Relaxed structures: Cu4MnTe4

In Cu4MnTe4, one Mn atom in 4 was replaced by Fe or Re. All runs used one cell of 36 atoms, in which the atoms and the lattice relaxed.

Fe substituting for Mn in Cu4MnTe4 (I-42m), 1 in 4, spin-polarized, relaxed in r2SCAN:
{"group": "I-4m2", "cell": {"a": 8.377, "c": 23.939}, "sites": [["Cu", "4e", 0, 0, 0.1159], ["Cu", "4e", 0, 0, 0.3839], ["Cu", "4f", 0, 0.5, 0.1346], ["Cu", "4f", 0, 0.5, 0.6326], ["Cu", "8g", 0.248, 0.248, 0.5], ["Cu", "8h", 0.2495, 0.2505, 0.75], ["Fe", "2a", 0, 0, 0], ["Mn", "2b", 0, 0, 0.5], ["Mn", "2c", 0, 0.5, 0.25], ["Mn", "2d", 0, 0.5, 0.75], ["Te", "8i", 0, 0.235, 0.1867], ["Te", "8i", 0, 0.2372, 0.6858], ["Te", "8i", 0, 0.2593, 0.9382], ["Te", "8i", 0, 0.2643, 0.4361]]}

Fe substituting for Mn in Cu4MnTe4 (I-42m), 1 in 4, spin-polarized, relaxed in PBEsol:
{"group": "I-4m2", "cell": {"a": 8.253, "c": 23.585}, "sites": [["Cu", "4e", 0, 0, 0.1158], ["Cu", "4e", 0, 0, 0.3842], ["Cu", "4f", 0, 0.5, 0.1348], ["Cu", "4f", 0, 0.5, 0.6332], ["Cu", "8g", 0.2491, 0.2491, 0.5], ["Cu", "8h", 0.2495, 0.2505, 0.75], ["Fe", "2a", 0, 0, 0], ["Mn", "2b", 0, 0, 0.5], ["Mn", "2c", 0, 0.5, 0.25], ["Mn", "2d", 0, 0.5, 0.75], ["Te", "8i", 0, 0.2351, 0.1871], ["Te", "8i", 0, 0.2366, 0.6864], ["Te", "8i", 0, 0.261, 0.9379], ["Te", "8i", 0, 0.2645, 0.4366]]}

Re substituting for Mn in Cu4MnTe4 (I-42m), 1 in 4, spin-polarized, relaxed in r2SCAN:
{"group": "I-4m2", "cell": {"a": 8.386, "c": 23.995}, "sites": [["Cu", "4e", 0, 0, 0.1167], ["Cu", "4e", 0, 0, 0.3852], ["Cu", "4f", 0, 0.5, 0.1351], ["Cu", "4f", 0, 0.5, 0.6355], ["Cu", "8g", 0.2494, 0.2494, 0], ["Cu", "8h", 0.2479, 0.2521, 0.75], ["Mn", "2b", 0, 0, 0.5], ["Mn", "2c", 0, 0.5, 0.25], ["Mn", "2d", 0, 0.5, 0.75], ["Re", "2a", 0, 0, 0], ["Te", "8i", 0, 0.2346, 0.1873], ["Te", "8i", 0, 0.2358, 0.6849], ["Te", "8i", 0, 0.2558, 0.9384], ["Te", "8i", 0, 0.2662, 0.4366]]}

Re substituting for Mn in Cu4MnTe4 (I-42m), 1 in 4, spin-polarized, relaxed in PBEsol:
{"group": "I-4m2", "cell": {"a": 8.256, "c": 23.721}, "sites": [["Cu", "4e", 0, 0, 0.1166], ["Cu", "4e", 0, 0, 0.3854], ["Cu", "4f", 0, 0.5, 0.1355], ["Cu", "4f", 0, 0.5, 0.636], ["Cu", "8g", 0.2491, 0.2491, 0], ["Cu", "8h", 0.2477, 0.2523, 0.75], ["Mn", "2b", 0, 0, 0.5], ["Mn", "2c", 0, 0.5, 0.25], ["Mn", "2d", 0, 0.5, 0.75], ["Re", "2a", 0, 0, 0], ["Te", "8i", 0, 0.2342, 0.6856], ["Te", "8i", 0, 0.2343, 0.1877], ["Te", "8i", 0, 0.2602, 0.9375], ["Te", "8i", 0, 0.2668, 0.4368]]}
